Magnetic moments of Pr2Mn2OsB5 (C2)

The starting structure is that of Eu2Os3B5 (C2), with Eu replaced by Pr, and the Os on one of its sites replaced by Mn.

Method
VASP relaxed the atoms and the lattice in PBE, with PBE PAW potentials (B, Mn_pv, Pr_3, Os), a 520 eV cutoff, Gaussian smearing of 0.1 eV and 7×7×4 k-points along the computed cell's own vectors. The spins are collinear and spin–orbit coupling is left out, so no moment has an orbital part. An atom's moment is the part within a sphere round it, so the atoms' moments needn't add up to the cell's. In a test, a search of spin orders like the one below ended with antiparallel spins for three in four known antiferromagnets, and with parallel ones for seven in eight ferromagnets.

Computing times, on virtual CPUs of a shared server
Method | k-points | Work | Runs | Total CPU time
PBE (VASP) | 7×7×4 | 1 cell of 10 atoms, relaxed | 7 | 2.5 h
A total includes any relaxation, mostly from another method's geometry, and further runs for band edges, spin states, other properties or references, whose cells and meshes can differ.

The 4f electrons of Pr are frozen in the core, as in Pr³⁺, so no computed moment includes theirs. By Hund's rules the free ion has 3.2 μB, from spin and orbit together, and a crystal's field can lower that. The PBE formation energy is against the pure elements, each relaxed by the same method, and has no fitted corrections. In a test on known compounds, such values lay typically 0.05 eV per atom from measured enthalpies, and over 0.18 in one case of ten. It doesn't show whether the crystal is stable against other compounds.

Structure
The crystal is monoclinic, C2 (No. 5), with a = 10.444 Å, b = 3.995 Å, c = 7.776 Å, β = 123.9°. These and the sites are of the conventional cell, and the computed one has 10 atoms.

Element | Site | Position | Spin moment in PBE, without the 4f electrons of Pr (μB)
B | 2b | 0, 0.7190, 1/2 | −0.05
B | 4c | 0.1458, 0.2237, 0.3243 | −0.02
B | 4c | 0.0291, 0.5008, 0.1275 | −0.01
Mn | 4c | 0.3636, 0.2307, 0.5930 | 0.48
Pr | 4c | 0.1656, 0.2170, 0.7568 | 0.00
Os | 2a | 0, 0.0015, 0 | 0.00

Results
Property | Method and value
Net spin moment of the 10-atom cell, without the 4f electrons of Pr | PBE gives 0.89 μB
Formation energy | PBE gives −0.382 eV/atom
Volume | PBE gives 13.46 Å³ per atom

In PBE the state given has parallel spins, and no gap or one of under 0.1 eV. Its spins started with sizes of 4 μB on Mn. The crystal was first relaxed from a start with parallel spins, and two other patterns of signs were then tried at that geometry. The first state is the one given. The nearest other had antiparallel spins that cancel, and lay 4 meV per atom of Mn above it. So small a difference leaves the true order open. The relaxation kept the symmetry of the atoms and their starting spins. Any distortions of under 0.02 Å were then averaged out.